Relaxed structures: C16H8N2

In C16H8N2, every H atom was replaced by F or Cl. Each began in the structure of C16H8N2, and the atoms and the lattice relaxed within its symmetry.

C16Cl8N2 (P-1), relaxed in rVV10:
{"group": "P-1", "cell": {"a": 3.718, "b": 9.994, "c": 11.446, "alpha": 107.16, "beta": 90.73, "gamma": 91.72}, "sites": [["C", "2i", 0.2861, 0.6913, 0.8264], ["C", "2i", 0.3013, 0.7084, 0.3929], ["C", "2i", 0.3051, 0.8045, 0.7745], ["C", "2i", 0.3893, 0.5584, 0.7597], ["C", "2i", 0.4045, 0.7806, 0.6538], ["C", "2i", 0.4375, 0.6395, 0.5753], ["C", "2i", 0.4482, 0.6078, 0.4452], ["C", "2i", 0.4634, 0.5275, 0.6312], ["Cl", "2i", 0.1535, 0.7237, 0.976], ["Cl", "2i", 0.2228, 0.9713, 0.8639], ["Cl", "2i", 0.4034, 0.4328, 0.8353], ["Cl", "2i", 0.4672, 0.0758, 0.3917], ["N", "2i", 0.1295, 0.7845, 0.357]]}

C16Cl8N2 (P-1), relaxed in HSE06+D3(BJ):
{"group": "P-1", "cell": {"a": 3.792, "b": 10.061, "c": 11.517, "alpha": 72.57, "beta": 89.09, "gamma": 87.4}, "sites": [["C", "2i", 0.2937, 0.3107, 0.824], ["C", "2i", 0.3067, 0.2961, 0.3955], ["C", "2i", 0.3126, 0.1991, 0.7724], ["C", "2i", 0.3916, 0.4417, 0.7571], ["C", "2i", 0.4054, 0.2228, 0.6525], ["C", "2i", 0.4385, 0.3625, 0.5747], ["C", "2i", 0.4501, 0.3946, 0.4466], ["C", "2i", 0.4647, 0.4721, 0.6295], ["Cl", "2i", 0.1668, 0.2782, 0.9719], ["Cl", "2i", 0.2373, 0.0352, 0.8618], ["Cl", "2i", 0.3962, 0.5655, 0.8302], ["Cl", "2i", 0.4774, 0.9181, 0.3941], ["N", "2i", 0.1422, 0.2226, 0.3606]]}
